Computed properties of NiAu5 (Cmmm)

The starting structure is a calculated one from the Alexandria database (agm001193272).

How was it computed?
The geometry is from r2SCAN (our DFT code, 500 eV cutoff) under symmetry constraints. Values from the hybrid HSE06 (our DFT code), PBEsol (our DFT code) and the machine-learned potential SevenNet-l3i5 follow a separate relaxation.

Computing times, on virtual CPUs of a shared AMD EPYC server
Method | k-points | One run
r2SCAN (our DFT code) | 10×10×9 | 85 s on 1 CPU
PBEsol (our DFT code) | 10×10×9 | 63 s on 1 CPU
r2SCAN+rVV10 (our DFT code) | 10×10×9 | 46 s on 1 CPU
r2SCAN-L (VASP) | 10×10×9 | not given
HSE06 (our DFT code) | 8×8×7 | 33 s on 8 CPUs
HISS (our DFT code) | 8×8×7 | 34 s on 8 CPUs
SevenNet-l3i5 | n/a | under 1 s on 1 CPU
PBEsol+DMFT (w2dynamics) | 8×10×10 | not given
One run is the wall time to compute the 6-atom cell from scratch, at fixed geometry with those k-points, plus any analysis of its bands, orbitals and charges, which differs between methods. DMFT's k-points and times are for primitive cells, which can have fewer atoms, and one run covers its bands and all the iterations of its loop.

The properties listed below are for a state with no moment on Ni. HSE06 tends to make a metal's bands too wide and its moments too large, so a GGA is often nearer to measurement. The density of states is a broadened average over interpolated bands, and can be 20% or more from the value at the Fermi level itself.

What does the calculation predict?
Property | Method and value
Formation energy (eV/atom) | r2SCAN gives 0.066, HSE06 gives 0.084, PBEsol gives 0.047, SevenNet-l3i5 gives 0.090
Volume per atom (Å³) | r2SCAN gives 16.40, HSE06 gives 16.43, PBEsol gives 15.95, SevenNet-l3i5 gives 17.10
Bulk modulus (GPa) | PBEsol gives 180, SevenNet-l3i5 gives 112
Density of states at E_F (states/eV per atom) | r2SCAN gives 0.42, HSE06 gives 0.28, PBEsol gives 0.46
Shear modulus (GPa) | PBEsol gives 27, SevenNet-l3i5 gives 7
Debye temperature from elasticity (K) | PBEsol gives 164, SevenNet-l3i5 gives 85

It has no band gap in r2SCAN, and the states at the Fermi level are mainly Ni d and Au d. It has none in HSE06 or HISS either. Dynamical mean-field theory (PBEsol+DMFT in w2dynamics; U = 8.5 eV and J = 0.93 eV on Ni d) describes the paramagnet at 600 K. Such results depend on U and J. The paramagnet is a Fermi liquid. It has a mass enhancement of 2.1 and no large unscreened d moment.

What is known of its stability?
At 0 K, r2SCAN finds no imaginary vibration at the zone centre, though SevenNet-l3i5 finds a vibration that is very soft or unstable. In r2SCAN it is unstable against its elements.

Where are the atoms?
{"space_group": "Cmmm (No. 65)", "abc_angstrom": [4.087, 11.973, 4.021], "angles": [90, 90, 90], "sites": [["Ni", "2a", 0, 0, 0], ["Au", "2c", 0, 0.5, 0.5], ["Au", "4i", 0, 0.3382, 0], ["Au", "4j", 0, 0.1605, 0.5]]}